Rb2Ba2Cl3I3 (P-4m2)

Rb2Ba2Cl3I3 was modelled from Cs2Pb2Cl3I3 (P-4m2; itself made from CsPbI3 by substitution) by replacing Cs by Tl, then replacing Pb by Ba, then replacing Tl by Rb.

Structure relaxed by PBE in our DFT code. Also run on that structure: the hybrid PBE0@PBE (GPAW). Relaxed separately: the machine-learned potential PET-MAD-S 1.6.

A machine-learned potential finds that this structure, once disturbed, distorts and gains at least 83 meV per atom. Spin-orbit coupling is left out of the properties listed below, though the crystal holds I. The formation energy's elemental references include the I2 molecule.

data_Rb2Ba2Cl3I3
_symmetry_space_group_name_H-M 'P-4m2'
_symmetry_Int_Tables_number 115
_cell_length_a 6.197
_cell_length_b 6.197
_cell_length_c 13.195
_cell_angle_alpha 90
_cell_angle_beta 90
_cell_angle_gamma 90
loop_
_atom_site_label
_atom_site_fract_x
_atom_site_fract_y
_atom_site_fract_z
Cl1 0 0.5 0.1768
Cl2 0 0 0
I1 0.5 0 0.3033
I2 0 0 0.5
Rb1 0.5 0.5 0
Rb2 0.5 0.5 0.5
Ba1 0 0 0.2244

At 0 K, PBE finds it unstable, with imaginary vibration at the zone centre (down to 38i cm⁻¹).

Property | Method and value
Band gap (eV) | PBE gives 3.14, PBE0@PBE gives 4.79
Formation energy (eV/atom) | PBE gives −1.968, PET-MAD-S 1.6 gives −2.219
Volume per atom (Å³) | PBE gives 50.67, PET-MAD-S 1.6 gives 49.54
Harmonic-mean electron mass (m_e) | PBE gives 0.454
Mean electronic permittivity | PBE gives 2.69
Highest TO phonon at Γ (cm⁻¹) | PBE gives 224, PET-MAD-S 1.6 gives 245

In PBE the gap is nearly direct; the valence edge is mainly I p; the conduction edge is mainly Rb s, I s and Cl s.

Computing times, on virtual CPUs of a shared Intel Xeon (Granite Rapids) server
Method | k-points | One run
PBE (our DFT code) | 4×4×2 | 24 s on 1 CPU
r2SCAN (our DFT code) | 4×4×2 | 56 s on 1 CPU
PBE0@PBE (GPAW) | 3×3×1 | not given
PET-MAD-S 1.6 | n/a | under 1 s on 1 CPU
One run is the wall time to compute the 10-atom cell from scratch, at fixed geometry with those k-points, plus any analysis of its bands, orbitals and charges, which differs between methods.